Crystal record: AuAg2Pd (P-6m2)

AuAg2Pd was derived from AuAg2In (P-6m2; itself made from Ag3In by substitution) by replacing In by Pd.

Structure relaxed by PBEsol in a DFT program. Relaxed separately: the machine-learned potential PET-OMat-S.

Computing times, on virtual CPUs of a shared Intel Xeon (Granite Rapids) server
Method | k-points | One run
PBEsol | 13×13×4 | 41 s on 1 CPU
PET-OMat-S | n/a | under 1 s on 1 CPU
One run is the wall time to compute the 4-atom cell from scratch, at fixed geometry with those k-points, plus any analysis of its bands, orbitals and charges, which differs between methods.

The plasma energy is the unscreened one, from the bands' slopes on the Fermi surface, which was sampled on a fine grid of its own, and not on the k-mesh. It is not the plasmon's energy, which is shifted by transitions between bands. Among metals that have been measured, Drude fits to optical data mostly come within 10% of such values for simple and noble metals. They are up to about 40% lower for transition metals and their compounds, and lower still for strongly correlated ones. The mean over directions is a root mean square. Spin-orbit coupling can matter with Au: in tests on metals with 5d elements, it lowered the plasma energy by 5% typically and 17% at most. The resistivity is only the part that phonons cause in a perfect, ordered crystal, by the Boltzmann equation with harmonic phonons and no thermal expansion. In tests, half of 39 compounds measured 1.2 to 2 times PBEsol's, in part from their defects. A third measured more, carbides often several times as much, and a few somewhat less. Spin-orbit coupling is left out, and can matter with Au: in tests with Ta, W, Re, Ir and Pt, leaving it out put the resistivity 4 to 36% low. The mean over directions is the inverse of the mean conductivity, and is near a polycrystal's value.

data_AuAg2Pd
_symmetry_space_group_name_H-M 'P-6m2'
_symmetry_Int_Tables_number 187
_cell_length_a 2.833
_cell_length_b 2.833
_cell_length_c 9.311
_cell_angle_alpha 90
_cell_angle_beta 90
_cell_angle_gamma 120
loop_
_atom_site_label
_atom_site_fract_x
_atom_site_fract_y
_atom_site_fract_z
Ag1 0 0 0.2443
Pd1 0.6667 0.3333 0
Au1 0.6667 0.3333 0.5

Property | PBEsol | PET-OMat-S
Formation energy (eV/atom) | −0.042 | −0.059
Volume per atom (Å³) | 16.18 | 17.15
Resistivity from phonons at 300 K (mean over directions), in μΩ cm | 2.76 | n/a
Drude plasma energy (mean over directions), in eV | 7.18 | n/a

It has no band gap in PBEsol.

At 0 K, PBEsol finds no imaginary vibration in a supercell of 72 atoms.